Ti2FeCo (P4/mmm)

This crystal was built from TiFe (Pm-3m) by replacing 50% of the Fe by Co in an ordered pattern.

Method
Structure relaxed by PBE in our DFT code. Also run on that structure: AM05 (Quantum ESPRESSO). Relaxed separately: the machine-learned potential SevenNet-l3i5.

Computing times, on virtual CPUs of a shared Intel Xeon (Granite Rapids) server
Method | k-points | One run
PBE (our DFT code) | 9×9×13 | 44 s on 8 CPUs
AM05 (Quantum ESPRESSO) | 9×9×13 | not given
r2SCAN (our DFT code) | 9×9×13 | 4.1 min on 1 CPU
SevenNet-l3i5 | n/a | under 1 s on 1 CPU
One run is the wall time to compute the 4-atom cell from scratch, at fixed geometry with those k-points, plus any analysis of its bands, orbitals and charges, which differs between methods.

The density of states is a broadened average over interpolated bands, and can be 20% or more from the value at the Fermi level itself. The spins were started parallel, and another order may lie lower.

Structure
data_Ti2FeCo
_symmetry_space_group_name_H-M 'P4/mmm'
_symmetry_Int_Tables_number 123
_cell_length_a 4.208
_cell_length_b 4.208
_cell_length_c 2.959
_cell_angle_alpha 90
_cell_angle_beta 90
_cell_angle_gamma 90
loop_
_atom_site_label
_atom_site_fract_x
_atom_site_fract_y
_atom_site_fract_z
Ti1 0 0.5 0
Fe1 0.5 0.5 0.5
Co1 0 0 0.5

Properties
Formation energy (eV/atom): PBE gives −0.410, SevenNet-l3i5 gives −0.452
Bulk modulus (GPa): SevenNet-l3i5 gives 178
Density of states within 0.4 eV of E_F (states/eV per atom): PBE gives 0.71, AM05 gives 0.82

Stability
At 0 K, SevenNet-l3i5 finds no imaginary vibration in a supercell of 64 atoms.